Relaxed structures from a DFT study of Sr on Hf's site in HfO2 (Pca21)

They can include metastable forms and reference structures, such as a clean host or a free molecule. Learned potentials proposed many of the starting structures, and made any amorphous part.

A periodic cell (Hf31O64Sr, charge +2), relaxed in DD-RSH-CAM:
96
Lattice="10.4923 0 0 5.2462 -10.0601 0 5.2462 0 -10.1175" pbc="T T T"
Hf 15.879 -3.811 -10.08
Hf 13.254 -1.174 -10.103
Hf 10.733 -3.906 -10.031
Hf 18.107 -6.392 -9.771
O 6.461 -0.289 -9.721
O 14.489 -9.868 -8.84
O 11.901 -5.259 -8.831
O 9.188 -4.864 -8.815
O 14.515 -4.818 -8.823
O 11.813 -0.169 -8.818
O 19.613 -9.99 -8.748
O 17.037 -5.089 -8.731
O 16.673 -7.658 -8.539
O 8.735 -7.341 -8.349
O 13.946 -7.194 -8.341
O 11.188 -2.887 -8.263
O 5.981 -2.761 -8.315
O 13.781 -2.261 -8.316
O 8.603 -2.144 -8.297
O 11.341 -7.855 -8.054
Hf 18.204 -8.959 -7.545
Hf 13.033 -8.742 -7.469
Hf 10.34 -6.188 -7.525
Hf 15.56 -6.142 -7.538
Hf 12.934 -3.889 -7.535
Hf 7.718 -3.811 -7.544
Hf 4.932 -1.236 -7.539
Hf 10.331 -1.168 -7.545
O 6.486 -0.177 -6.576
O 14.385 -9.883 -6.304
O 6.482 -5.192 -6.286
O 11.722 -5.241 -6.268
O 14.342 -4.859 -6.294
O 9.095 -4.841 -6.294
O 9.062 -9.885 -6.25
O 11.718 -0.195 -6.249
O 7.145 -7.867 -5.815
O 9.796 -7.204 -5.757
O 15.033 -7.234 -5.814
O 7.147 -2.826 -5.785
O 4.492 -2.171 -5.755
O 9.787 -2.201 -5.786
O 12.405 -2.868 -5.731
O 12.492 -7.951 -5.644
Hf 10.657 -8.913 -5.096
Hf 8.07 -6.211 -5.056
Hf 5.442 -3.824 -5.053
Hf 8.073 -1.177 -5.087
Hf 15.92 -8.881 -5.012
Hf 13.303 -6.21 -4.993
Hf 10.663 -3.866 -5.027
Hf 13.25 -1.179 -4.952
O 6.643 -0.225 -3.896
O 9.306 -9.895 -3.786
O 14.53 -9.895 -3.816
O 6.696 -5.197 -3.807
O 9.299 -4.861 -3.773
O 14.537 -4.831 -3.794
O 11.918 -5.237 -3.743
O 11.896 -0.188 -3.619
O 11.205 -7.911 -3.271
O 8.613 -7.214 -3.283
O 13.92 -7.242 -3.267
O 5.991 -2.875 -3.268
O 8.609 -2.197 -3.297
O 5.989 -7.877 -3.245
O 11.21 -2.883 -3.21
O 3.333 -2.203 -3.21
Hf 5.198 -6.133 -2.702
Hf 12.931 -8.919 -2.619
Hf 5.104 -1.199 -2.566
Hf 7.767 -8.813 -2.457
Hf 10.353 -6.22 -2.522
Hf 7.734 -3.854 -2.492
Hf 12.877 -3.848 -2.5
Hf 10.242 -1.196 -2.49
O 14.205 -9.996 -1.365
O 9.116 -9.931 -1.261
O 6.488 -5.224 -1.28
O 9.117 -4.858 -1.255
O 6.422 -0.234 -1.284
O 11.715 -5.255 -1.188
O 3.99 -4.909 -1.217
O 1.268 -0.313 -1.054
O 4.12 -6.283 -0.86
O 12.485 -8.006 -0.769
O 7.222 -7.777 -0.824
O 9.831 -7.237 -0.757
O 4.577 -2.311 -0.794
O 1.944 -2.936 -0.7
O 7.169 -2.892 -0.697
O 9.74 -2.195 -0.734
Hf 10.646 -8.941 -0.036
Sr 5.066 -8.479 -0.009
Hf 8.092 -6.2 -0.006
Hf 2.968 -1.31 -0.018

A periodic cell (Hf31O64Sr), relaxed in DD-RSH-CAM:
96
Lattice="10.4923 0 0 5.2462 -10.0601 0 5.2462 0 -10.1175" pbc="T T T"
Hf 15.868 -8.882 -10.107
Hf 13.334 -6.074 -10.076
Hf 10.643 -3.849 -10.111
Hf 15.886 -3.803 -10.079
Hf 8.007 -1.155 -10.109
Hf 13.224 -1.191 -10.077
Sr 10.5 -9.003 -9.97
Hf 18.387 -6.134 -10.023
O 14.52 -9.882 -8.858
O 11.886 -5.213 -8.856
O 9.249 -4.852 -8.855
O 11.817 -0.189 -8.866
O 17.123 -5.199 -8.807
O 14.536 -4.875 -8.835
O 6.717 -0.299 -8.721
O 14.31 -0.015 -8.658
O 8.681 -7.295 -8.46
O 16.494 -7.841 -8.364
O 13.838 -7.237 -8.372
O 5.948 -2.882 -8.268
O 11.205 -2.863 -8.334
O 13.845 -2.32 -8.343
O 8.609 -2.205 -8.322
O 11.272 -7.868 -7.977
Hf 18.178 -8.928 -7.591
Hf 15.551 -6.226 -7.553
Hf 7.709 -3.829 -7.553
Hf 10.302 -1.191 -7.595
Hf 12.935 -8.9 -7.532
Hf 10.313 -6.212 -7.544
Hf 12.92 -3.874 -7.544
Hf 5.067 -1.208 -7.528
O 11.711 -0.197 -6.354
O 14.34 -9.905 -6.322
O 6.436 -5.208 -6.321
O 11.684 -5.233 -6.276
O 9.057 -4.861 -6.307
O 14.304 -4.874 -6.312
O 6.443 -0.197 -6.261
O 9.079 -9.861 -6.24
O 7.147 -7.866 -5.853
O 15.011 -7.212 -5.796
O 12.384 -2.861 -5.777
O 7.151 -2.838 -5.787
O 4.5 -2.191 -5.779
O 9.773 -2.199 -5.792
O 9.767 -7.193 -5.75
O 12.469 -7.948 -5.62
Hf 15.904 -8.899 -5.092
Hf 8.036 -6.233 -5.051
Hf 5.414 -3.838 -5.08
Hf 10.659 -8.881 -5.037
Hf 13.276 -6.218 -4.999
Hf 10.651 -3.85 -5.017
Hf 8.037 -1.159 -5.039
Hf 13.275 -1.189 -5.045
O 11.886 -0.174 -3.856
O 9.263 -9.884 -3.759
O 14.538 -9.855 -3.809
O 6.671 -5.173 -3.832
O 9.277 -4.852 -3.779
O 14.522 -4.789 -3.802
O 6.645 -0.19 -3.77
O 11.914 -5.215 -3.746
O 6.016 -7.857 -3.384
O 8.578 -7.218 -3.265
O 5.961 -2.82 -3.298
O 8.611 -2.168 -3.294
O 11.189 -7.87 -3.22
O 13.909 -7.191 -3.195
O 11.212 -2.867 -3.218
O 3.311 -2.178 -3.243
Hf 5.197 -6.125 -2.671
Hf 7.682 -8.953 -2.601
Hf 12.934 -8.882 -2.547
Hf 10.296 -6.203 -2.519
Hf 12.945 -3.862 -2.48
Hf 7.705 -3.8 -2.541
Hf 5.07 -1.175 -2.511
Hf 10.311 -1.161 -2.502
O 1.34 -0.284 -1.364
O 14.16 -10.025 -1.348
O 3.839 -5.075 -1.252
O 6.48 -5.011 -1.347
O 6.368 -0.123 -1.258
O 9.043 -9.813 -1.232
O 11.647 -5.212 -1.22
O 9.083 -4.781 -1.248
O 6.916 -7.566 -0.913
O 5.564 -7.088 -0.882
O 7.121 -2.789 -0.764
O 4.49 -2.213 -0.769
O 12.51 -7.86 -0.731
O 9.696 -7.205 -0.742
O 1.942 -2.926 -0.658
O 9.804 -2.143 -0.698

A periodic cell (Hf31O64Sr, charge -2), relaxed in DD-RSH-CAM:
96
Lattice="10.4923 0 0 5.2462 -10.0601 0 5.2462 0 -10.1175" pbc="T T T"
Hf 15.894 -8.88 -10.109
Sr 10.581 -8.827 -10.075
Hf 15.908 -3.856 -10.091
Hf 13.258 -1.195 -10.088
Hf 8.013 -1.146 -10.114
O 14.518 -9.882 -8.851
O 11.889 -5.232 -8.864
O 9.26 -4.848 -8.859
O 11.845 -0.209 -8.862
O 17.141 -5.22 -8.836
O 14.533 -4.87 -8.848
O 19.617 -10.018 -8.733
O 6.711 -0.278 -8.737
O 8.622 -7.248 -8.357
O 16.465 -7.899 -8.301
O 13.848 -7.233 -8.335
O 5.946 -2.883 -8.285
O 11.204 -2.874 -8.307
O 13.84 -2.277 -8.32
O 8.599 -2.207 -8.306
O 11.272 -7.858 -7.99
Hf 18.193 -8.921 -7.599
Hf 10.309 -6.206 -7.555
Hf 15.571 -6.219 -7.589
Hf 7.695 -3.859 -7.584
Hf 12.938 -3.889 -7.58
Hf 5.076 -1.181 -7.567
Hf 10.308 -1.188 -7.6
Hf 12.941 -8.904 -7.544
O 9.087 -9.864 -6.273
O 14.342 -9.904 -6.315
O 6.449 -5.217 -6.32
O 11.699 -5.224 -6.303
O 14.325 -4.862 -6.33
O 9.068 -4.85 -6.315
O 6.449 -0.202 -6.264
O 11.713 -0.195 -6.347
O 7.17 -7.886 -5.795
O 15.033 -7.208 -5.797
O 7.158 -2.855 -5.784
O 12.409 -2.865 -5.771
O 4.528 -2.182 -5.774
O 9.785 -2.186 -5.786
O 9.79 -7.18 -5.738
O 12.467 -7.947 -5.646
Hf 15.919 -8.893 -5.066
Hf 5.42 -3.854 -5.059
Hf 10.667 -8.878 -5.039
Hf 8.04 -6.217 -5.04
Hf 13.29 -6.215 -5.038
Hf 10.659 -3.851 -5.04
Hf 8.043 -1.177 -5.037
Hf 13.285 -1.172 -5.043
O 9.296 -9.89 -3.777
O 14.543 -9.873 -3.804
O 6.681 -5.18 -3.809
O 11.907 -5.207 -3.785
O 9.29 -4.846 -3.791
O 14.525 -4.838 -3.814
O 6.667 -0.19 -3.764
O 11.898 -0.158 -3.845
O 5.958 -7.863 -3.288
O 8.607 -7.207 -3.28
O 13.821 -7.198 -3.266
O 5.948 -2.843 -3.263
O 11.191 -2.846 -3.253
O 8.587 -2.196 -3.283
O 11.188 -7.893 -3.22
O 3.324 -2.159 -3.243
Hf 7.699 -8.887 -2.517
Hf 12.942 -8.887 -2.519
Hf 5.07 -6.182 -2.538
Hf 10.326 -6.204 -2.521
Hf 7.696 -3.847 -2.524
Hf 12.932 -3.827 -2.515
Hf 5.081 -1.161 -2.501
Hf 10.325 -1.159 -2.494
O 1.346 -0.315 -1.358
O 14.197 -10.027 -1.345
O 9.105 -9.833 -1.252
O 6.449 -5.163 -1.285
O 11.712 -5.206 -1.267
O 9.08 -4.837 -1.272
O 3.83 -4.694 -1.28
O 6.415 -0.161 -1.253
O 7.282 -7.78 -0.86
O 4.447 -6.966 -0.836
O 12.43 -7.903 -0.707
O 9.851 -7.153 -0.703
O 1.909 -2.88 -0.678
O 7.135 -2.849 -0.742
O 9.786 -2.194 -0.71
O 4.539 -2.131 -0.7
Hf 8.053 -6.199 -0.006
Hf 13.29 -6.173 -0.023
Hf 5.389 -3.85 -0.005

A periodic cell (Hf31O64Sr, charge -1, net moment 1 μB), relaxed in DD-RSH-CAM:
96
Lattice="10.4923 0 0 5.2462 -10.0601 0 5.2462 0 -10.1175" pbc="T T T"
Hf 15.894 -8.896 -10.112
Sr 10.57 -8.792 -10.087
Hf 10.654 -3.871 -10.104
Hf 15.882 -3.84 -10.084
Hf 8.007 -1.153 -10.115
Hf 13.261 -1.184 -10.099
Hf 18.408 -6.181 -10.05
O 14.519 -9.884 -8.862
O 11.893 -5.232 -8.867
O 11.841 -0.211 -8.866
O 19.617 -10 -8.751
O 17.113 -5.204 -8.81
O 14.532 -4.871 -8.838
O 9.232 -4.833 -8.84
O 6.691 -0.253 -8.768
O 8.616 -7.249 -8.354
O 16.479 -7.878 -8.323
O 13.853 -7.235 -8.326
O 5.951 -2.865 -8.293
O 11.201 -2.88 -8.312
O 13.84 -2.271 -8.334
O 8.592 -2.187 -8.301
O 11.269 -7.847 -8.003
Hf 12.932 -8.904 -7.553
Hf 18.19 -8.93 -7.597
Hf 10.309 -6.194 -7.554
Hf 15.557 -6.221 -7.566
Hf 12.942 -3.882 -7.575
Hf 7.699 -3.838 -7.57
Hf 5.072 -1.167 -7.583
Hf 10.309 -1.189 -7.601
O 11.717 -0.198 -6.351
O 9.088 -9.861 -6.278
O 14.351 -9.894 -6.325
O 6.451 -5.208 -6.319
O 11.698 -5.225 -6.298
O 14.317 -4.866 -6.319
O 9.073 -4.843 -6.306
O 6.454 -0.199 -6.281
O 7.162 -7.886 -5.797
O 15.04 -7.199 -5.765
O 12.406 -2.865 -5.772
O 7.161 -2.849 -5.781
O 4.524 -2.177 -5.792
O 9.788 -2.184 -5.786
O 9.792 -7.182 -5.744
O 12.47 -7.95 -5.642
Hf 15.919 -8.907 -5.072
Hf 8.053 -6.224 -5.053
Hf 5.42 -3.832 -5.08
Hf 10.664 -8.886 -5.044
Hf 13.282 -6.222 -5.026
Hf 10.659 -3.851 -5.04
Hf 8.048 -1.171 -5.045
Hf 13.287 -1.175 -5.047
O 9.295 -9.899 -3.777
O 14.534 -9.868 -3.814
O 6.675 -5.196 -3.821
O 11.909 -5.213 -3.771
O 9.286 -4.846 -3.786
O 14.535 -4.824 -3.81
O 6.66 -0.2 -3.778
O 11.896 -0.165 -3.845
O 5.954 -7.883 -3.267
O 8.603 -7.214 -3.284
O 5.957 -2.854 -3.274
O 3.324 -2.181 -3.252
O 8.597 -2.191 -3.284
O 11.196 -7.893 -3.222
O 13.855 -7.191 -3.23
O 11.208 -2.86 -3.236
Hf 5.142 -6.153 -2.649
Hf 7.708 -8.902 -2.513
Hf 12.94 -8.896 -2.546
Hf 10.317 -6.209 -2.522
Hf 7.704 -3.841 -2.523
Hf 12.918 -3.834 -2.507
Hf 5.079 -1.182 -2.508
Hf 10.324 -1.151 -2.502
O 14.211 -10.004 -1.353
O 1.342 -0.316 -1.352
O 9.107 -9.86 -1.252
O 6.455 -5.159 -1.313
O 9.077 -4.84 -1.264
O 6.417 -0.167 -1.263
O 11.687 -5.213 -1.243
O 3.841 -4.868 -1.241
O 7.277 -7.783 -0.858
O 4.512 -6.769 -0.751
O 12.484 -7.915 -0.702
O 9.858 -7.169 -0.707
O 1.929 -2.914 -0.678
O 7.138 -2.848 -0.739
O 4.515 -2.2 -0.736
O 9.789 -2.183 -0.72
Hf 8.061 -6.207 0

A periodic cell (Hf31O64Sr, charge +1, net moment 1 μB), relaxed in DD-RSH-CAM:
96
Lattice="10.4923 0 0 5.2462 -10.0601 0 5.2462 0 -10.1175" pbc="T T T"
Hf 15.879 -8.894 -10.112
Hf 15.886 -3.795 -10.075
Hf 13.223 -1.212 -10.095
Hf 7.98 -1.135 -10.115
Sr 10.441 -8.886 -10.02
Hf 13.385 -6.076 -9.991
Hf 18.347 -6.148 -10.01
Hf 10.601 -3.804 -10.026
O 14.499 -9.864 -8.87
O 11.814 -0.196 -8.875
O 11.904 -5.185 -8.814
O 17.12 -5.187 -8.779
O 14.567 -4.87 -8.811
O 9.23 -4.846 -8.838
O 6.668 -0.251 -8.773
O 19.56 -10.058 -8.716
O 8.704 -7.303 -8.486
O 16.514 -7.835 -8.371
O 13.84 -2.311 -8.362
O 13.869 -7.225 -8.318
O 5.958 -2.857 -8.282
O 11.199 -2.842 -8.314
O 8.605 -2.192 -8.334
O 11.292 -7.825 -8.032
Hf 12.915 -8.901 -7.552
Hf 18.179 -8.932 -7.603
Hf 5.061 -1.185 -7.567
Hf 10.291 -1.161 -7.594
Hf 10.315 -6.199 -7.532
Hf 15.579 -6.229 -7.517
Hf 12.933 -3.858 -7.521
Hf 7.703 -3.811 -7.542
O 11.714 -0.19 -6.362
O 9.083 -9.862 -6.273
O 14.344 -9.882 -6.332
O 6.444 -5.194 -6.294
O 11.68 -5.228 -6.259
O 9.058 -4.852 -6.296
O 14.301 -4.874 -6.308
O 6.449 -0.194 -6.29
O 7.138 -7.863 -5.844
O 9.759 -7.2 -5.768
O 12.374 -2.864 -5.767
O 7.145 -2.836 -5.772
O 4.496 -2.191 -5.805
O 9.767 -2.188 -5.8
O 15.029 -7.187 -5.735
O 12.454 -7.946 -5.642
Hf 15.9 -8.906 -5.085
Hf 5.404 -3.822 -5.077
Hf 8.037 -1.151 -5.059
Hf 13.277 -1.194 -5.064
Hf 10.654 -8.887 -5.049
Hf 8.036 -6.23 -5.046
Hf 13.245 -6.212 -5.021
Hf 10.638 -3.842 -5.011
O 11.88 -0.192 -3.871
O 9.263 -9.904 -3.786
O 14.523 -9.87 -3.816
O 6.65 -5.202 -3.793
O 9.262 -4.855 -3.769
O 14.495 -4.787 -3.809
O 6.631 -0.213 -3.788
O 11.897 -5.23 -3.736
O 5.982 -7.9 -3.31
O 8.579 -7.236 -3.278
O 5.956 -2.85 -3.281
O 3.31 -2.189 -3.252
O 8.605 -2.192 -3.308
O 11.178 -7.888 -3.224
O 13.891 -7.21 -3.204
O 11.209 -2.874 -3.211
Hf 5.109 -6.154 -2.733
Hf 7.704 -8.982 -2.63
Hf 12.912 -8.913 -2.56
Hf 7.728 -3.796 -2.564
Hf 10.289 -6.215 -2.507
Hf 12.923 -3.865 -2.482
Hf 5.06 -1.193 -2.521
Hf 10.315 -1.156 -2.504
O 14.16 -10.032 -1.36
O 1.316 -0.26 -1.366
O 6.374 -0.156 -1.266
O 9.046 -9.822 -1.25
O 3.843 -5.171 -1.247
O 11.638 -5.205 -1.211
O 6.441 -5.067 -1.242
O 9.058 -4.806 -1.239
O 7.099 -7.639 -0.887
O 5.892 -6.923 -0.867
O 7.109 -2.863 -0.772
O 4.477 -2.214 -0.766
O 12.523 -7.881 -0.74
O 9.746 -7.196 -0.71
O 1.94 -2.92 -0.667
O 9.78 -2.164 -0.723
